Computed properties of ZnSiN2 (P3m1)

This crystal was modelled from MnSiN2 (P3m1; itself made from GaN by substitution) by replacing Mn by Zn.

We optimised the atoms and lattice with plane-wave PBEsol in VASP, keeping the symmetry. For comparison we relaxed it with the machine-learned potential MACE-MPA-0.

Computing times, on virtual CPUs of a shared server
Method | k-points | One run
PBEsol (VASP) | 10×8×10 | 6.3 min on 1 CPU
MACE-MPA-0 | n/a | under 1 s on 1 CPU
One run is the wall time to compute the 8-atom cell from scratch, at fixed geometry with those k-points, plus any analysis of its bands, orbitals and charges, which differs between methods.

The crystal is trigonal, P3m1 (No. 156), with a = 3.044 Å, c = 5.210 Å. Its sites are N 1b (1/3, 2/3, 0.895), 1c (2/3, 1/3, 0.338); Si 1c (2/3, 1/3, 0.021); Zn 1b (1/3, 2/3, 0.495). Zn has 4 N at 1.94 to 2.08 Å; Si has 4 N at 1.65 to 1.88 Å.

Band gap (eV): PBEsol gives 0.72
Formation energy (eV/atom): PBEsol gives −0.610, MACE-MPA-0 gives −0.541
Volume per atom (Å³): PBEsol gives 10.45, MACE-MPA-0 gives 10.86
Bulk modulus (GPa): MACE-MPA-0 gives 165
Harmonic-mean electron mass (m_e): PBEsol gives 0.231
Harmonic-mean hole mass (m_e): PBEsol gives 0.62

In PBEsol the valence edge is mainly N p; the conduction edge is mainly N s and Si s. Local-orbital LDA in the program CP2K disagrees on the band gap, giving 1.04 eV.

A sample of this composition has been made, with a cell that fits Pna21 (Häusler et al., 2017).

At 0 K, MACE-MPA-0 finds no imaginary vibration in a supercell of 32 atoms.